Relaxed structures: TiVAl2

In TiVAl2, every Ti atom was replaced by Zr, Hf or Ta. Each began in the structure of TiVAl2, and the atoms and the lattice relaxed within its symmetry.

TiVAl2 (P4/mmm), relaxed in GAM (VASP):
{"group": "P4/mmm", "cell": {"a": 2.738, "c": 7.96}, "sites": [["Al", "2h", 0.5, 0.5, 0.259], ["Ti", "1a", 0, 0, 0], ["V", "1b", 0, 0, 0.5]]}

TiVAl2 (P4/mmm), relaxed in LDA (Quantum ESPRESSO):
{"group": "P4/mmm", "cell": {"a": 2.686, "c": 7.941}, "sites": [["Al", "2h", 0.5, 0.5, 0.2598], ["Ti", "1a", 0, 0, 0], ["V", "1b", 0, 0, 0.5]]}

TiVAl2 (P4/mmm), relaxed in r2SCAN+SOC (our DFT code):
{"group": "P4/mmm", "cell": {"a": 2.735, "c": 8.031}, "sites": [["Al", "2h", 0.5, 0.5, 0.2599], ["Ti", "1a", 0, 0, 0], ["V", "1b", 0, 0, 0.5]]}

ZrVAl2 (P4/mmm), relaxed in PBEsol (our DFT code):
{"group": "P4/mmm", "cell": {"a": 2.838, "c": 8.094}, "sites": [["Al", "2h", 0.5, 0.5, 0.273], ["V", "1b", 0, 0, 0.5], ["Zr", "1a", 0, 0, 0]]}

ZrVAl2 (P4/mmm), relaxed in LDA (Quantum ESPRESSO):
{"group": "P4/mmm", "cell": {"a": 2.813, "c": 8.006}, "sites": [["Al", "2h", 0.5, 0.5, 0.2737], ["V", "1b", 0, 0, 0.5], ["Zr", "1a", 0, 0, 0]]}

ZrVAl2 (P4/mmm), relaxed in r2SCAN+SOC (our DFT code):
{"group": "P4/mmm", "cell": {"a": 2.849, "c": 8.177}, "sites": [["Al", "2h", 0.5, 0.5, 0.2731], ["V", "1b", 0, 0, 0.5], ["Zr", "1a", 0, 0, 0]]}

ZrVAl2 (P4/mmm), relaxed in HSE06 (our DFT code):
{"group": "P4/mmm", "cell": {"a": 2.842, "c": 8.167}, "sites": [["Al", "2h", 0.5, 0.5, 0.2739], ["V", "1b", 0, 0, 0.5], ["Zr", "1a", 0, 0, 0]]}

HfVAl2 (P4/mmm), relaxed in PBEsol (our DFT code):
{"group": "P4/mmm", "cell": {"a": 2.83, "c": 8.031}, "sites": [["Al", "2h", 0.5, 0.5, 0.2707], ["Hf", "1a", 0, 0, 0], ["V", "1b", 0, 0, 0.5]]}

HfVAl2 (P4/mmm), relaxed in GAM (VASP):
{"group": "P4/mmm", "cell": {"a": 2.861, "c": 7.948}, "sites": [["Al", "2h", 0.5, 0.5, 0.2698], ["Hf", "1a", 0, 0, 0], ["V", "1b", 0, 0, 0.5]]}

HfVAl2 (P4/mmm), relaxed in LDA (Quantum ESPRESSO):
{"group": "P4/mmm", "cell": {"a": 2.794, "c": 7.962}, "sites": [["Al", "2h", 0.5, 0.5, 0.2708], ["Hf", "1a", 0, 0, 0], ["V", "1b", 0, 0, 0.5]]}

HfVAl2 (P4/mmm), relaxed in r2SCAN+SOC (our DFT code):
{"group": "P4/mmm", "cell": {"a": 2.838, "c": 8.097}, "sites": [["Al", "2h", 0.5, 0.5, 0.27], ["Hf", "1a", 0, 0, 0], ["V", "1b", 0, 0, 0.5]]}

HfVAl2 (P4/mmm), relaxed in HSE06 (our DFT code):
{"group": "P4/mmm", "cell": {"a": 2.837, "c": 8.124}, "sites": [["Al", "2h", 0.5, 0.5, 0.2718], ["Hf", "1a", 0, 0, 0], ["V", "1b", 0, 0, 0.5]]}

TaVAl2 (P4/mmm), relaxed in PBEsol (our DFT code):
{"group": "P4/mmm", "cell": {"a": 2.739, "c": 8.111}, "sites": [["Al", "2h", 0.5, 0.5, 0.2626], ["Ta", "1a", 0, 0, 0], ["V", "1b", 0, 0, 0.5]]}

TaVAl2 (P4/mmm), relaxed in LDA (Quantum ESPRESSO):
{"group": "P4/mmm", "cell": {"a": 2.708, "c": 8.044}, "sites": [["Al", "2h", 0.5, 0.5, 0.263], ["Ta", "1a", 0, 0, 0], ["V", "1b", 0, 0, 0.5]]}

TaVAl2 (P4/mmm), relaxed in r2SCAN+SOC (our DFT code):
{"group": "P4/mmm", "cell": {"a": 2.752, "c": 8.13}, "sites": [["Al", "2h", 0.5, 0.5, 0.2619], ["Ta", "1a", 0, 0, 0], ["V", "1b", 0, 0, 0.5]]}

TaVAl2 (P4/mmm), relaxed in HSE06 (our DFT code):
{"group": "P4/mmm", "cell": {"a": 2.743, "c": 8.151}, "sites": [["Al", "2h", 0.5, 0.5, 0.263], ["Ta", "1a", 0, 0, 0], ["V", "1b", 0, 0, 0.5]]}

ZrVAl2 (P4/mmm), held on the lattice of TiVAl2, relaxed in r2SCAN (our DFT code):
{"group": "P4/mmm", "cell": {"a": 2.734, "c": 8.036}, "sites": [["Al", "2h", 0.5, 0.5, 0.2725], ["V", "1b", 0, 0, 0.5], ["Zr", "1a", 0, 0, 0]]}

ZrVAl2 (P4/mmm), held on the lattice of TiVAl2, relaxed in PBEsol (our DFT code):
{"group": "P4/mmm", "cell": {"a": 2.72, "c": 7.999}, "sites": [["Al", "2h", 0.5, 0.5, 0.2723], ["V", "1b", 0, 0, 0.5], ["Zr", "1a", 0, 0, 0]]}

ZrVAl2 (P4/mmm), held on the lattice of TiVAl2, relaxed in LDA (Quantum ESPRESSO):
{"group": "P4/mmm", "cell": {"a": 2.686, "c": 7.941}, "sites": [["Al", "2h", 0.5, 0.5, 0.2728], ["V", "1b", 0, 0, 0.5], ["Zr", "1a", 0, 0, 0]]}

ZrVAl2 (P4/mmm), held on the lattice of TiVAl2, relaxed in r2SCAN+SOC (our DFT code):
{"group": "P4/mmm", "cell": {"a": 2.735, "c": 8.031}, "sites": [["Al", "2h", 0.5, 0.5, 0.2725], ["V", "1b", 0, 0, 0.5], ["Zr", "1a", 0, 0, 0]]}

ZrVAl2 (P4/mmm), held on the lattice of TiVAl2, relaxed in HSE06 (our DFT code):
{"group": "P4/mmm", "cell": {"a": 2.73, "c": 8.041}, "sites": [["Al", "2h", 0.5, 0.5, 0.2731], ["V", "1b", 0, 0, 0.5], ["Zr", "1a", 0, 0, 0]]}
